Computed properties of Nb4ZnSi (P4/mcc)

The starting structure is a calculated one, made by putting other elements into a structure from the Materials Project or the Crystallography Open Database and relaxing it with the learned potential PET-OMat.

The geometry is from r2SCAN (our DFT code, 500 eV cutoff) under symmetry constraints. Single-point runs followed with the hybrid HSE06 (our DFT code). Values from PBEsol (our DFT code) and the machine-learned potential PET-OMAD-S follow a separate relaxation.

Computing times, on virtual CPUs of a shared AMD EPYC server
Method | k-points | One run
r2SCAN (our DFT code) | 6×6×7 | 63 s on 1 CPU
r2SCAN (VASP) | 6×6×7 | not given
PBEsol (our DFT code) | 6×6×7 | 37 s on 1 CPU
r2SCAN+SOC (our DFT code) | 6×6×7 | 88 s on 2 CPUs
OFR2 (VASP) | 6×6×7 | not given
HSE06 (our DFT code) | 6×6×7 | 61 s on 8 CPUs
HSE12 (our DFT code) | 6×6×7 | 73 s on 8 CPUs
PET-OMAD-S | n/a | under 1 s on 1 CPU
One run is the wall time to compute the 12-atom cell from scratch, at fixed geometry with those k-points, plus any analysis of its bands, orbitals and charges, which differs between methods.

HSE06 tends to make a metal's bands too wide and its moments too large, so a GGA is often nearer to measurement. The density of states is a broadened average over interpolated bands, and can be 20% or more from the value at the Fermi level itself.

{"space_group": "P4/mcc (No. 124)", "abc_angstrom": [6.226, 6.226, 5.104], "angles": [90, 90, 90], "sites": [["Si", "2c", 0.5, 0.5, 0.25], ["Zn", "2a", 0, 0, 0.25], ["Nb", "8m", 0.1628, 0.3468, 0]]}

Property | r2SCAN | HSE06 | PBEsol | PET-OMAD-S
Formation energy (eV/atom) | −0.347 | n/a | −0.331 | −0.308
Volume per atom (Å³) | 16.49 | n/a | 16.15 | 16.15
Bulk modulus (GPa) | n/a | n/a | 189 | 162
Density of states within 0.4 eV of E_F (states/eV per atom) | 0.67 | 0.54 | 0.71 | n/a
Shear modulus (GPa) | n/a | n/a | 105 | 77
Debye temperature from elasticity (K) | n/a | n/a | 475 | 408
Highest phonon at Γ (cm⁻¹) | n/a | n/a | 421 | 393

It has no band gap in r2SCAN, and the states at the Fermi level are mainly Nb d. It has none in HSE06 or HSE12 either.

At 0 K, PBEsol finds no imaginary vibration at the zone centre.